Relaxed structures: Ga4TeSe2S

The amount of Cl in Ga4TeSe2S was varied, by putting it in place of one Te atom in cells of 64 and 32 atoms. In each cell the atoms and the lattice relaxed.

Cl substituting for Te in Ga4TeSe2S (P2/m), 12.5% Cl, relaxed in PBE+D3(BJ) (GPAW):
64
Lattice="6.5691 7.6514 0.0109 6.5691 -7.6514 0.0109 6.5381 0 -15.9944" pbc="T T T"
Te 11.022 -3.819 -14.466
Te 11.02 0 -14.462
Te 17.569 0 -14.476
Te 11.022 3.819 -14.466
Se 7.704 -1.913 -14.231
Se 14.279 -1.902 -14.23
Se 7.704 1.913 -14.231
Se 14.279 1.902 -14.23
Ga 8.778 -3.833 -13.074
Ga 8.781 0 -13.068
Ga 8.778 3.833 -13.074
Ga 12.105 -5.748 -13.05
Ga 12.123 -1.91 -13.036
Ga 15.351 0 -13.048
Ga 12.123 1.91 -13.036
Ga 12.105 5.748 -13.05
Ga 12.054 -5.743 -10.596
Ga 8.823 -3.832 -10.617
Ga 12.064 -1.913 -10.585
Ga 8.826 0 -10.613
Ga 15.393 0 -10.591
Ga 12.064 1.913 -10.585
Ga 8.823 3.832 -10.617
Ga 12.054 5.743 -10.596
S 10.985 -3.827 -9.6
S 4.417 0 -9.599
S 10.986 0 -9.593
S 10.985 3.827 -9.6
Se 7.712 -1.916 -9.451
Se 7.712 1.916 -9.451
Se 14.285 -1.914 -9.422
Se 14.285 1.914 -9.422
Se 5.375 -1.911 -6.539
Se 11.969 -1.931 -6.511
Se 5.375 1.911 -6.539
Se 11.969 1.931 -6.511
S 8.702 -3.844 -6.352
S 8.695 0 -6.41
S 8.702 3.844 -6.352
S 15.253 0 -6.313
Ga 7.623 -1.909 -5.457
Ga 7.623 1.909 -5.457
Ga 10.849 0 -5.427
Ga 7.618 -5.738 -5.343
Ga 10.859 -3.836 -5.33
Ga 4.286 0 -5.348
Ga 10.859 3.836 -5.33
Ga 7.618 5.738 -5.343
Ga 7.519 -2 -2.994
Ga 11.013 0 -2.969
Ga 7.519 2 -2.994
Ga 7.534 -5.725 -2.877
Ga 10.906 -3.855 -2.864
Ga 4.327 0 -2.889
Ga 10.906 3.855 -2.864
Ga 7.534 5.725 -2.877
Cl 8.675 0 -1.968
Se 5.447 -1.876 -1.691
Se 11.909 -1.899 -1.682
Se 5.447 1.876 -1.691
Se 11.909 1.899 -1.682
Te 2.09 0 -1.472
Te 8.662 -3.777 -1.443
Te 8.662 3.777 -1.443

Cl substituting for Te in Ga4TeSe2S (P2/m), 25% Cl, spin-polarized, relaxed in PBE+D3(BJ) (GPAW):
32
Lattice="-6.5811 -3.7931 0.0063 6.5811 -3.7931 -0.0063 -0.0112 3.7931 16.0206" pbc="T T T"
Te -2.13 -3.793 1.548
Te 4.416 -3.793 1.487
Se 1.128 -5.689 1.756
Se 1.128 -1.897 1.756
Ga -1.029 -5.715 2.947
Ga -4.372 -3.793 2.933
Ga 2.209 -3.793 2.928
Ga -1.029 -1.871 2.947
Ga -4.32 -3.793 5.387
Ga 2.261 -3.793 5.384
Ga -1.077 -1.885 5.4
Ga 5.504 -1.908 5.394
S -2.154 -3.793 6.393
S -2.165 0 6.418
Se -5.432 -1.898 6.569
Se 1.149 -1.895 6.563
Se -1.165 -1.891 9.466
Se 5.416 -1.902 9.46
S 2.153 -3.793 9.625
S 2.159 0 9.702
Ga -5.528 -1.874 10.626
Ga 1.053 -1.919 10.62
Ga 4.348 0 10.634
Ga -2.275 0 10.659
Ga 0.92 -2.063 13.068
Ga -2.245 0 13.128
Ga 4.566 0 13.076
Ga 0.92 2.063 13.068
Cl 2.158 0 14.008
Se -1.159 -1.867 14.375
Se -1.159 1.867 14.375
Te -4.43 0 14.633
